Relaxed structures: SrCaZnPAs

In SrCaZnPAs, one Zn atom in 6 was replaced by Cd or In. All runs used one cell of 30 atoms, in which the atoms and the lattice relaxed.

SrCaZnPAs (Cmc21), relaxed in r2SCAN:
{"group": "Cmc2_1", "cell": {"a": 4.222, "b": 16.569, "c": 6.878}, "sites": [["As", "4a", 0, 0.3357, 0.9512], ["Ca", "4a", 0, 0.4756, 0.2011], ["P", "4a", 0, 0.0569, 0.9925], ["Sr", "4a", 0, 0.3012, 0.4984], ["Zn", "4a", 0, 0.0905, 0.3542]]}

SrCaZnPAs (Cmc21), relaxed in PBEsol:
{"group": "Cmc2_1", "cell": {"a": 4.187, "b": 16.39, "c": 6.787}, "sites": [["As", "4a", 0, 0.3349, 0.9525], ["Ca", "4a", 0, 0.4759, 0.2007], ["P", "4a", 0, 0.057, 0.9913], ["Sr", "4a", 0, 0.3014, 0.4977], ["Zn", "4a", 0, 0.0906, 0.3552]]}

Cd substituting for Zn in SrCaZnPAs (Cmc21), 1 in 6, relaxed in r2SCAN:
30
Lattice="4.2418 -0.0134 -6.89 -6.363 8.3335 0.0161 6.3624 8.333 0.016" pbc="T T T"
Sr 2.113 5.014 -6.86
P 0.005 7.381 -6.817
P 8.474 7.381 -6.827
Sr 4.235 13.344 -6.831
P 4.246 7.399 -6.746
As 4.242 2.729 -6.582
As 2.123 11.062 -6.536
As 6.36 11.068 -6.514
Zn -0.002 9.839 -5.881
Zn 8.484 9.846 -5.861
Zn 4.243 9.846 -5.835
Ca -2.14 7.924 -4.819
Ca 2.133 7.929 -4.806
Ca 6.37 7.919 -4.797
Sr 4.281 3.292 -3.456
P 2.128 0.94 -3.39
Sr -0.001 3.287 -3.413
P -0.005 9.322 -3.404
P 4.237 9.277 -3.358
Sr 2.081 11.626 -3.422
As -2.228 5.52 -3.164
As 2.226 5.517 -3.169
As 0 13.936 -3.057
Cd 0.001 6.751 -2.459
Zn 4.249 6.825 -2.427
Zn 2.111 15.151 -2.403
Ca 6.363 8.726 -1.366
Ca -2.128 8.765 -1.351
Ca 2.128 8.773 -1.342
Sr 2.137 5.028 0.001

Cd substituting for Zn in SrCaZnPAs (Cmc21), 1 in 6, relaxed in PBEsol:
30
Lattice="4.2063 -0.0135 -6.797 -6.3097 8.2417 0.0161 6.3091 8.2412 0.016" pbc="T T T"
Sr 2.096 4.962 -6.767
P 0.004 7.298 -6.716
P 8.404 7.299 -6.725
Sr 4.2 13.2 -6.734
P 4.21 7.313 -6.644
As 4.207 2.712 -6.501
As 2.104 10.954 -6.456
As 6.307 10.959 -6.436
Zn -0.002 9.73 -5.811
Zn 4.207 9.74 -5.763
Zn 8.414 9.737 -5.79
Ca -2.12 7.842 -4.75
Ca 2.112 7.847 -4.737
Ca 6.317 7.84 -4.729
Sr -0.001 3.25 -3.363
Sr 4.247 3.251 -3.404
Sr 2.061 11.493 -3.37
P 2.111 0.934 -3.335
P -0.005 9.22 -3.347
P 4.201 9.178 -3.304
As -2.209 5.445 -3.132
As 2.207 5.441 -3.137
As 0 13.77 -3.025
Cd 0.001 6.67 -2.428
Zn 4.212 6.751 -2.4
Zn 2.095 14.987 -2.376
Ca 6.309 8.626 -1.345
Ca -2.108 8.662 -1.33
Ca 2.108 8.669 -1.322
Sr 2.117 4.977 0.005

In substituting for Zn in SrCaZnPAs (Cmc21), 1 in 6, relaxed in r2SCAN:
30
Lattice="4.2749 -0.0115 -6.8541 -6.4138 8.3243 0.013 6.4139 8.3244 0.0149" pbc="T T T"
Sr 2.123 4.999 -6.805
Sr 6.44 4.994 -6.813
P -0.005 7.368 -6.769
P 8.546 7.363 -6.793
Sr 4.264 13.339 -6.812
P 4.287 7.362 -6.744
As 4.273 2.719 -6.532
As 2.14 11.034 -6.491
As 6.411 11.056 -6.491
Zn -0.012 9.828 -5.858
Zn 4.289 9.874 -5.81
Zn 8.547 9.854 -5.828
Ca -2.185 7.939 -4.82
Ca 6.426 7.929 -4.793
Ca 2.169 7.957 -4.82
P 2.136 0.954 -3.364
Sr -0.001 3.26 -3.386
Sr 4.315 3.267 -3.422
P -0.004 9.29 -3.369
P 4.281 9.278 -3.353
Sr 2.095 11.598 -3.386
As 2.267 5.542 -3.164
As -2.268 5.544 -3.144
As 0 13.922 -3.071
In 0.004 6.718 -2.454
Zn 4.314 6.821 -2.415
Zn 2.096 15.145 -2.386
Ca 6.41 8.717 -1.362
Ca -2.187 8.753 -1.349
Ca 2.19 8.762 -1.343

In substituting for Zn in SrCaZnPAs (Cmc21), 1 in 6, relaxed in PBEsol:
30
Lattice="4.2395 -0.0112 -6.7578 -6.3607 8.2306 0.0126 6.361 8.2309 0.0147" pbc="T T T"
Sr 2.102 4.95 -6.704
Sr 6.388 4.944 -6.709
P -0.005 7.282 -6.661
P 8.477 7.279 -6.686
Sr 4.229 13.194 -6.712
P 4.251 7.278 -6.63
As 4.237 2.706 -6.449
As 2.123 10.925 -6.408
As 6.358 10.944 -6.413
Zn -0.013 9.72 -5.788
Zn 8.477 9.742 -5.759
Zn 4.254 9.757 -5.743
Ca 6.376 7.849 -4.722
Ca -2.164 7.857 -4.748
Ca 2.146 7.875 -4.747
Sr 4.279 3.223 -3.367
P 2.12 0.946 -3.306
Sr -0.001 3.217 -3.337
P -0.004 9.194 -3.313
P 4.246 9.174 -3.297
Sr 2.077 11.459 -3.33
As -2.25 5.462 -3.112
As 2.248 5.462 -3.13
As 0.001 13.751 -3.039
In 0.003 6.64 -2.429
Zn 4.277 6.749 -2.39
Zn 2.082 14.978 -2.359
Ca -2.165 8.647 -1.326
Ca 6.357 8.615 -1.34
Ca 2.168 8.654 -1.323
